Computed properties of BaCaPt2O6 (Amm2)

BaCaPt2O6 was modelled from CaPtO3 (Cmcm) by replacing 50% of the Ca by Ba in an ordered pattern.

Method
Structure relaxed by HSE06 in our DFT code. Relaxed separately: r2SCAN (our DFT code) and the machine-learned potential SevenNet-l3i5.

Computing times, on virtual CPUs of a shared AMD EPYC server
Method | k-points | One run
HSE06 (our DFT code) | 8×8×3 | 88 s on 4 CPUs
r2SCAN (our DFT code) | 8×8×3 | 84 s on 1 CPU
r2SCAN+D3(BJ)-ATM (our DFT code) | 8×8×3 | 54 s on 1 CPU
TASK (VASP) | 8×8×3 | not given
DD-r2SCANH (VASP) | 5×5×2 | not given
SevenNet-l3i5 | n/a | under 1 s on 1 CPU
One run is the wall time to compute the 10-atom cell from scratch, at fixed geometry with those k-points, plus any analysis of its bands, orbitals and charges, which differs between methods. One run of DD-r2SCANH (VASP) leaves out the run for its permittivity.

Spin-orbit coupling is left out of the properties listed below, though the crystal holds Pt.

Properties
Band gap (eV): HSE06 gives 2.72, r2SCAN gives 1.33
Formation energy (eV/atom): HSE06 gives −1.498, r2SCAN gives −1.668, SevenNet-l3i5 gives −1.449
Volume per atom (Å³): HSE06 gives 12.47, r2SCAN gives 12.60, SevenNet-l3i5 gives 13.08
Bulk modulus (GPa): SevenNet-l3i5 gives 131
Harmonic-mean hole mass (m_e): r2SCAN gives 2.16

In HSE06 the gap is indirect.

Stability
At 0 K, HSE06 finds no imaginary vibration at the zone centre. Its HSE06 energy of mixing from CaPtO3 and BaPtO3 in the Cmcm structure is +31 meV/atom.

Structure
The crystal is orthorhombic (Amm2). Its primitive cell in JSON:
{"lattice_angstrom": [[1.5927, -5.1652, 0.0], [1.5927, 5.1652, 0.0], [0.0, 0.0, 7.5819]], "species": ["O", "O", "O", "O", "O", "O", "Ba", "Ca", "Pt", "Pt"], "fractional": [[0.0611, 0.9389, 0.25], [0.9233, 0.0767, 0.75], [0.6214, 0.3786, 0.5561], [0.3818, 0.6182, 0.4729], [0.3818, 0.6182, 0.0271], [0.6214, 0.3786, 0.9439], [0.7526, 0.2474, 0.25], [0.2561, 0.7439, 0.75], [0.0002, 0.9998, 0.9908], [0.0002, 0.9998, 0.5092]]}